Trigonal V2Ti3Hf2N7 from first principles

This crystal was modelled from Cr2Ti3Hf2N7 (R3m; itself made from TiN by substitution) by replacing Cr by V.

We optimised the atoms and lattice with plane-wave r2SCAN, keeping the symmetry. For comparison we relaxed it with the machine-learned potential PET-OMat-S.

Computing times, on virtual CPUs of a shared Intel Xeon server
Method | k-points | One run
r2SCAN | 11×11×11 | 7.4 min on 4 CPUs
r2SCAN+rVV10 | 11×11×11 | 2.8 min on 4 CPUs
PET-OMat-S | n/a | under 1 s on 1 CPU
One run is the wall time to compute the 14-atom cell from scratch, at fixed geometry with those k-points, plus any analysis of its bands, orbitals and charges, which differs between methods.

The density of states is a broadened average over interpolated bands, and can be 20% or more from the value at the Fermi level itself.

The crystal is trigonal (R3m). Its primitive cell in POSCAR format:
V2Ti3Hf2N7
1.0
-1.5198 2.6323 0
1.5198 2.6323 0
-1.5198 -0.8774 -17.2414
N Ti V Hf
7 3 2 2
Direct
0.6402 0.7196 0.0794
0.9279 0.1441 0.2162
0.2163 0.5674 0.3511
0.5034 0.9931 0.4897
0.7897 0.4207 0.631
0.0703 0.8593 0.789
0.3521 0.2958 0.9437
0.2842 0.4316 0.1475
0.8603 0.2793 0.419
0.1464 0.7071 0.5607
0.9962 0.0076 0.0115
0.5718 0.8564 0.2845
0.4304 0.1392 0.7088
0.7107 0.5787 0.868

Formation energy (eV/atom): r2SCAN gives −1.666, PET-OMat-S gives −1.540
Volume per atom (Å³): r2SCAN gives 9.85, PET-OMat-S gives 9.98
Bulk modulus (GPa): PET-OMat-S gives 256
Density of states within 0.4 eV of E_F (states/eV per atom): r2SCAN gives 0.50

It has no band gap in r2SCAN, and the states at the Fermi level are mainly V d and Ti d.

At 0 K, PET-OMat-S finds it unstable, with imaginary vibration in a supercell of 56 atoms (down to 140i cm⁻¹).